Relaxed structures: Sr4ZnIn

In Sr4ZnIn, every Sr atom was replaced by Ca, Ba or La. Each began in the structure of Sr4ZnIn, and the atoms and the lattice relaxed within its symmetry.

Sr4ZnIn (P4/mmm), relaxed in PBEsol (our DFT code):
{"group": "P4/mmm", "cell": {"a": 3.97, "c": 14.096}, "sites": [["In", "1d", 0.5, 0.5, 0.5], ["Sr", "2g", 0, 0, 0.3604], ["Sr", "2h", 0.5, 0.5, 0.1283], ["Zn", "1a", 0, 0, 0]]}

Sr4ZnIn (P4/mmm), relaxed in optB88-vdW (VASP):
{"group": "P4/mmm", "cell": {"a": 4.006, "c": 14.125}, "sites": [["In", "1d", 0.5, 0.5, 0.5], ["Sr", "2g", 0, 0, 0.3593], ["Sr", "2h", 0.5, 0.5, 0.1295], ["Zn", "1a", 0, 0, 0]]}

Ca4ZnIn (P4/mmm), relaxed in PBEsol (our DFT code):
{"group": "P4/mmm", "cell": {"a": 3.728, "c": 13.141}, "sites": [["Ca", "2g", 0, 0, 0.3542], ["Ca", "2h", 0.5, 0.5, 0.1304], ["In", "1d", 0.5, 0.5, 0.5], ["Zn", "1a", 0, 0, 0]]}

Ca4ZnIn (P4/mmm), relaxed in optB88-vdW (VASP):
{"group": "P4/mmm", "cell": {"a": 3.743, "c": 13.192}, "sites": [["Ca", "2g", 0, 0, 0.3527], ["Ca", "2h", 0.5, 0.5, 0.1311], ["In", "1d", 0.5, 0.5, 0.5], ["Zn", "1a", 0, 0, 0]]}

Ba4ZnIn (P4/mmm), relaxed in PBEsol (our DFT code):
{"group": "P4/mmm", "cell": {"a": 4.138, "c": 14.881}, "sites": [["Ba", "2g", 0, 0, 0.3661], ["Ba", "2h", 0.5, 0.5, 0.1246], ["In", "1d", 0.5, 0.5, 0.5], ["Zn", "1a", 0, 0, 0]]}

Ba4ZnIn (P4/mmm), relaxed in optB88-vdW (VASP):
{"group": "P4/mmm", "cell": {"a": 4.188, "c": 14.969}, "sites": [["Ba", "2g", 0, 0, 0.365], ["Ba", "2h", 0.5, 0.5, 0.1264], ["In", "1d", 0.5, 0.5, 0.5], ["Zn", "1a", 0, 0, 0]]}

La4ZnIn (P4/mmm), relaxed in PBEsol (our DFT code):
{"group": "P4/mmm", "cell": {"a": 3.895, "c": 11.648}, "sites": [["In", "1d", 0.5, 0.5, 0.5], ["La", "2g", 0, 0, 0.342], ["La", "2h", 0.5, 0.5, 0.1417], ["Zn", "1a", 0, 0, 0]]}

La4ZnIn (P4/mmm), relaxed in optB88-vdW (VASP):
{"group": "P4/mmm", "cell": {"a": 3.913, "c": 12.218}, "sites": [["In", "1d", 0.5, 0.5, 0.5], ["La", "2g", 0, 0, 0.3423], ["La", "2h", 0.5, 0.5, 0.1412], ["Zn", "1a", 0, 0, 0]]}

Ba4ZnIn (P4/mmm), held on the lattice of Sr4ZnIn, relaxed in r2SCAN (our DFT code):
{"group": "P4/mmm", "cell": {"a": 4.03, "c": 14.501}, "sites": [["Ba", "2g", 0, 0, 0.3614], ["Ba", "2h", 0.5, 0.5, 0.1252], ["In", "1d", 0.5, 0.5, 0.5], ["Zn", "1a", 0, 0, 0]]}

Ba4ZnIn (P4/mmm), held on the lattice of Sr4ZnIn, relaxed in PBEsol (our DFT code):
{"group": "P4/mmm", "cell": {"a": 3.97, "c": 14.096}, "sites": [["Ba", "2g", 0, 0, 0.3575], ["Ba", "2h", 0.5, 0.5, 0.1273], ["In", "1d", 0.5, 0.5, 0.5], ["Zn", "1a", 0, 0, 0]]}

Ba4ZnIn (P4/mmm), held on the lattice of Sr4ZnIn, relaxed in optB88-vdW (VASP):
{"group": "P4/mmm", "cell": {"a": 4.005, "c": 14.125}, "sites": [["Ba", "2g", 0, 0, 0.3565], ["Ba", "2h", 0.5, 0.5, 0.129], ["In", "1d", 0.5, 0.5, 0.5], ["Zn", "1a", 0, 0, 0]]}
